Crystal record: Ga2Al2Se3S (P3m1)

The starting structure is that of GaSe (P6_3mc), with 1/2 of the Ga replaced by Al and 1/4 of the Se replaced by S in one ordered arrangement.

The DFT code relaxed the cell in PBE+D3(BJ), with the DFT code's soft PAW datasets, plane waves to 420 eV, Gaussian smearing of 0.02 eV. A copy was also relaxed with the machine-learned potential PET-OMat-S+D3(BJ).

Computing times, on virtual CPUs of a shared Intel Xeon (Granite Rapids) server
Method | k-points | One run
PBE+D3(BJ) | 8×8×1 | 81 s on 2 CPUs
r2SCAN+D3(BJ) | 8×8×1 | 71 s on 1 CPU
HSE06 | 4×4×1 | 4.4 min on 2 CPUs
PET-OMat-S+D3(BJ) | n/a | under 1 s on 1 CPU
One run is the wall time to compute the 16-atom cell from scratch, at fixed geometry with those k-points, plus any analysis of its bands, orbitals and charges, which differs between methods.

The formation energy's elemental references include the S8 molecule.

data_Ga2Al2Se3S
_symmetry_space_group_name_H-M 'P3m1'
_symmetry_Int_Tables_number 156
_cell_length_a 3.705
_cell_length_b 3.705
_cell_length_c 31.928
_cell_angle_alpha 90
_cell_angle_beta 90
_cell_angle_gamma 120
loop_
_atom_site_label
_atom_site_fract_x
_atom_site_fract_y
_atom_site_fract_z
Al1 0 0 0.5382
Al2 0.6667 0.3333 0.7136
Al3 0.6667 0.3333 0.7939
Al4 0 0 0.4579
S1 0 0 0.825
S2 0.3333 0.6667 0.4268
Ga1 0.3333 0.6667 0.2134
Ga2 0 0 0.0385
Ga3 0.3333 0.6667 0.2898
Ga4 0 0 0.9621
Se1 0 0 0.6765
Se2 0.6667 0.3333 0.9243
Se3 0.6667 0.3333 0.0764
Se4 0 0 0.3276
Se5 0 0 0.1756
Se6 0.3333 0.6667 0.5753

Property | Method and value
Formation energy (eV/atom) | PBE+D3(BJ) gives −0.665, PET-OMat-S+D3(BJ) gives −0.659

At 0 K, PET-OMat-S+D3(BJ) finds it unstable, with imaginary vibration at the zone centre (down to 27i cm⁻¹).